Computed properties of Hf2Zr2P (P-3m1)

Hf2Zr2P was derived from Hf2Zr2N (P-3m1) by replacing N by P.

r2SCAN: meta-GGA DFT (our DFT code), gave the structure
HSE06: hybrid DFT (our DFT code), relaxed for itself
PBEsol: plane-wave DFT (our DFT code), relaxed for itself
SevenNet-l3i5: machine-learned potential, relaxed for itself

Computing times, on virtual CPUs of a shared AMD EPYC server
Method | k-points | One run
r2SCAN (our DFT code) | 13×13×4 | 41 s on 1 CPU
PBEsol (our DFT code) | 13×13×4 | 49 s on 1 CPU
r2SCAN+rVV10 (our DFT code) | 13×13×4 | 34 s on 1 CPU
rMS-RPBEl (VASP) | 13×13×4 | not given
HSE06 (our DFT code) | 11×11×3 | 28 s on 6 CPUs
HSEsol (our DFT code) | 11×11×3 | 37 s on 4 CPUs
SevenNet-l3i5 | n/a | under 1 s on 1 CPU
One run is the wall time to compute the 5-atom cell from scratch, at fixed geometry with those k-points, plus any analysis of its bands, orbitals and charges, which differs between methods.

The formation energy's elemental references include orthorhombic P. HSE06 tends to make a metal's bands too wide and its moments too large, so a GGA is often nearer to measurement. The density of states is a broadened average over interpolated bands, and can be 20% or more from the value at the Fermi level itself.

data_Hf2Zr2P
_symmetry_space_group_name_H-M 'P-3m1'
_symmetry_Int_Tables_number 164
_cell_length_a 3.402
_cell_length_b 3.402
_cell_length_c 10.748
_cell_angle_alpha 90
_cell_angle_beta 90
_cell_angle_gamma 120
loop_
_atom_site_label
_atom_site_fract_x
_atom_site_fract_y
_atom_site_fract_z
P1 0 0 0
Zr1 0.6667 0.3333 0.3819
Hf1 0.3333 0.6667 0.1519

Property | r2SCAN | HSE06 | PBEsol | SevenNet-l3i5
Formation energy (eV/atom) | −0.486 | −0.491 | −0.457 | −0.412
Volume per atom (Å³) | 21.55 | 21.57 | 20.77 | 22.04
Bulk modulus (GPa) | n/a | 108 | 110 | 109
Density of states at E_F (states/eV per atom) | 0.84 | 0.66 | 0.88 | n/a
Shear modulus (GPa) | n/a | n/a | 33 | 30
Debye temperature from elasticity (K) | n/a | n/a | 233 | 225
Highest phonon at Γ (cm⁻¹) | 377 | 384 | 387 | 364

It has no band gap in r2SCAN, and the states at the Fermi level are mainly Zr d and Hf d. It has none in HSE06 or HSEsol either.

At 0 K, r2SCAN finds no imaginary vibration at the zone centre.